Relaxed structures: LaYAuZn

Films of LaYAuZn with (110) faces were cut to different thicknesses. Each has the bulk's composition, and bare surfaces. The in-plane lattice was held at the bulk's, and all atoms relaxed.

LaYAuZn (P4mm), relaxed in PBEsol:
{"group": "P4mm", "cell": {"a": 3.615, "c": 7.24}, "sites": [["Au", "1b", 0.5, 0.5, 0.7179], ["La", "1a", 0, 0, 0.9997], ["Y", "1a", 0, 0, 0.4974], ["Zn", "1b", 0.5, 0.5, 0.2712]]}

LaYAuZn (P4mm), relaxed in r2SCAN+SOC:
{"group": "P4mm", "cell": {"a": 3.661, "c": 7.324}, "sites": [["Au", "1b", 0.5, 0.5, 0.7149], ["La", "1a", 0, 0, 0.9982], ["Y", "1a", 0, 0, 0.4987], ["Zn", "1b", 0.5, 0.5, 0.2743]]}

The (110) surface of LaYAuZn (P4mm), 5.1 Å film, relaxed in r2SCAN:
8
Lattice="7.347 0 0 0 5.1766 0 0 0 15.5565" pbc="T T F"
La 0.043 2.588 6.373
Y 3.665 2.588 6.474
Zn 5.426 0 6.739
Au 1.988 0 6.794
Au 1.988 2.588 8.762
Zn 5.426 2.588 8.818
Y 3.665 0 9.083
La 0.043 0 9.183

The (110) surface of LaYAuZn (P4mm), 5.1 Å film, relaxed in PBEsol:
8
Lattice="7.2402 0 0 0 5.1129 0 0 0 15.5565" pbc="T T F"
La 0.044 2.556 6.364
Y 3.612 2.556 6.473
Au 1.937 0 6.818
Zn 5.367 0 6.774
Au 1.937 2.556 8.739
Zn 5.367 2.556 8.782
Y 3.612 0 9.084
La 0.044 0 9.192

The (110) surface of LaYAuZn (P4mm), 5.1 Å film, relaxed in r2SCAN+SOC:
8
Lattice="7.3244 0 0 0 5.1769 0 0 0 15.5565" pbc="T T F"
La 0.05 2.588 6.382
Y 3.647 2.588 6.459
Zn 5.391 0 6.735
Au 2 0 6.8
Au 2 2.588 8.757
Zn 5.391 2.588 8.821
Y 3.647 0 9.097
La 0.05 0 9.175

The (110) surface of LaYAuZn (P4mm), 7.7 Å film, relaxed in r2SCAN:
12
Lattice="7.347 0 0 0 5.1766 0 0 0 18.1129" pbc="T T F"
Zn 5.368 0 6.53
La 0.009 2.588 6.458
Y 3.683 2.588 6.529
Au 2.01 0 6.684
Y 3.697 0 9.056
La 7.336 0 9.056
Au 2.158 2.588 9.056
Zn 5.38 2.588 9.056
Au 2.01 0 11.429
Zn 5.368 0 11.583
Y 3.683 2.588 11.584
La 0.009 2.588 11.655

The (110) surface of LaYAuZn (P4mm), 7.7 Å film, relaxed in PBEsol:
12
Lattice="7.2402 0 0 0 5.1129 0 0 0 18.1129" pbc="T T F"
La 0.012 2.556 6.534
Y 3.62 2.556 6.528
Zn 5.296 0 6.575
Au 1.983 0 6.709
Y 3.654 0 9.056
La 7.226 0 9.056
Au 2.137 2.556 9.056
Zn 5.282 2.556 9.056
Au 1.983 0 11.404
Zn 5.296 0 11.538
La 0.012 2.556 11.578
Y 3.62 2.556 11.585

The (110) surface of LaYAuZn (P4mm), 7.7 Å film, relaxed in r2SCAN+SOC:
12
Lattice="7.3244 0 0 0 5.1769 0 0 0 18.1129" pbc="T T F"
Zn 5.342 0 6.525
La 0.014 2.588 6.464
Y 3.66 2.588 6.524
Au 2.006 0 6.686
La 0.005 0 9.056
Y 3.687 0 9.056
Au 2.17 2.588 9.056
Zn 5.359 2.588 9.056
Au 2.006 0 11.426
Zn 5.342 0 11.588
La 0.014 2.588 11.649
Y 3.66 2.588 11.589

The (110) surface of LaYAuZn (P4mm), 10.2 Å film, relaxed in r2SCAN:
16
Lattice="7.347 0 0 0 5.1766 0 0 0 20.6694" pbc="T T F"
La 0.07 2.588 6.41
Y 3.7 2.588 6.493
Zn 5.38 0 6.603
Au 2.055 0 6.671
Au 2.053 2.588 8.865
Zn 5.352 2.588 8.967
Y 3.657 0 9.125
La 7.324 0 9.084
Y 3.657 2.588 11.544
La 7.324 2.588 11.585
Zn 5.352 0 11.702
Au 2.053 0 11.804
Au 2.055 2.588 13.998
Zn 5.38 2.588 14.066
Y 3.7 0 14.177
La 0.07 0 14.259

The (110) surface of LaYAuZn (P4mm), 10.2 Å film, relaxed in PBEsol:
16
Lattice="7.2402 0 0 0 5.1129 0 0 0 20.6694" pbc="T T F"
La 0.046 2.556 6.492
Y 3.61 2.556 6.467
Zn 5.337 0 6.69
Au 1.971 0 6.751
Au 2.053 2.556 8.864
Zn 5.261 2.556 8.913
Y 3.633 0 9.134
La 0.01 0 9.218
La 0.01 2.556 11.452
Y 3.633 2.556 11.536
Au 2.053 0 11.806
Zn 5.261 0 11.756
Au 1.971 2.556 13.918
Zn 5.337 2.556 13.979
La 0.046 0 14.177
Y 3.61 0 14.202

The (110) surface of LaYAuZn (P4mm), 10.2 Å film, relaxed in r2SCAN+SOC:
16
Lattice="7.3244 0 0 0 5.1769 0 0 0 20.6694" pbc="T T F"
La 0.074 2.588 6.398
Y 3.68 2.588 6.475
Zn 5.359 0 6.609
Au 2.047 0 6.686
Au 2.051 2.588 8.841
Zn 5.327 2.588 8.948
Y 3.643 0 9.132
La 7.32 0 9.098
Y 3.643 2.588 11.537
La 7.32 2.588 11.572
Zn 5.327 0 11.721
Au 2.051 0 11.828
Au 2.047 2.588 13.984
Zn 5.359 2.588 14.06
Y 3.68 0 14.195
La 0.074 0 14.272
